Relaxed structures: Pt3Pb2TeS

Superlattices of Pt3Pb2TeS and Pt3Sn2TeS were built with (0001) interfaces. Each has n planes of Pb and then n of Sn, and n was varied. Each stands free: its atoms and lattice relaxed, so the two kinds of layer share one in-plane lattice. The two pure crystals are given unstrained, in the same structure.

Pt3SnPbTeS (R3m), 2 + 2 superlattice, unstable to distortion according to a learned potential, relaxed in PBE (VASP):
{"group": "R3m", "cell": {"a": 6.274, "c": 28.532}, "sites": [["Pb", "3a", 0, 0, 0.7444], ["Pb", "3a", 0, 0, 0.9949], ["Pt", "9b", 0.009, 0.5045, 0.7577], ["Pt", "9b", 0.022, 0.511, 0.2487], ["S", "3a", 0, 0, 0.1432], ["S", "3a", 0, 0, 0.6392], ["Sn", "3a", 0, 0, 0.2454], ["Sn", "3a", 0, 0, 0.4981], ["Te", "3a", 0, 0, 0.3594], ["Te", "3a", 0, 0, 0.8558]]}
